Orthorhombic FeRuN4 from first principles

This crystal was built from RuN2 (Pnnm) by making a 2 + 2 superlattice of Ru and Fe (001) planes.

We optimised the atoms and lattice with plane-wave r2SCAN in our DFT code, keeping the symmetry. For comparison we relaxed it with the hybrid HSE06 (our DFT code), PBEsol (Quantum ESPRESSO) and the machine-learned potential PET-OMat-S.

Computing times, on virtual CPUs of a shared AMD EPYC server
Method | k-points | One run
r2SCAN (our DFT code) | 8×7×6 | 70 s on 1 CPU
r2SCAN (VASP) | 8×7×6 | not given
PBEsol (Quantum ESPRESSO) | 8×7×6 | not given
r2SCAN (our DFT code, second run) | 8×7×6 | 48 s on 1 CPU
mBEEF (VASP) | 8×7×6 | not given
HSE06 (our DFT code) | 8×7×6 | 65 s on 6 CPUs
PET-OMat-S | n/a | under 1 s on 1 CPU
One run is the wall time to compute the 12-atom cell from scratch, at fixed geometry with those k-points, plus any analysis of its bands, orbitals and charges, which differs between methods.

The properties listed below are for a state with no moment on Fe. HSE06 tends to make a metal's bands too wide and its moments too large, so a GGA is often nearer to measurement. The density of states is a broadened average over interpolated bands, and can be 20% or more from the value at the Fermi level itself.

data_FeRuN4
_symmetry_space_group_name_H-M 'P21212'
_symmetry_Int_Tables_number 18
_cell_length_a 3.936
_cell_length_b 4.758
_cell_length_c 5.314
_cell_angle_alpha 90
_cell_angle_beta 90
_cell_angle_gamma 90
loop_
_atom_site_label
_atom_site_fract_x
_atom_site_fract_y
_atom_site_fract_z
N1 0.6244 0.0949 0.1201
N2 0.1281 0.4112 0.3578
Fe1 0 0 0.8812
Ru1 0 0 0.3701

At 0 K, LDA in our DFT code finds no imaginary vibration at the zone centre. In r2SCAN it is unstable against its elements.

Property | r2SCAN | HSE06 | PBEsol | PET-OMat-S
Formation energy (eV/atom) | 0.260 | 0.455 | 0.061 | 0.202
Volume per atom (Å³) | 8.29 | 8.18 | 8.11 | 8.41
Bulk modulus (GPa) | n/a | n/a | n/a | 275
Density of states within 0.4 eV of E_F (states/eV per atom) | 0.57 | 0.18 | 0.70 | n/a

It has no band gap in r2SCAN, and the states at the Fermi level are mainly Fe d and Ru d. It has none in HSE06 either. In VASP, r2SCAN gives a formation energy of 0.219 eV/atom. LDA in our DFT code disagrees on the formation energy, giving −0.157 eV/atom. PBEsol+DMFT in the program w2dynamics has no result, as it moved more charge than its fixed density allows.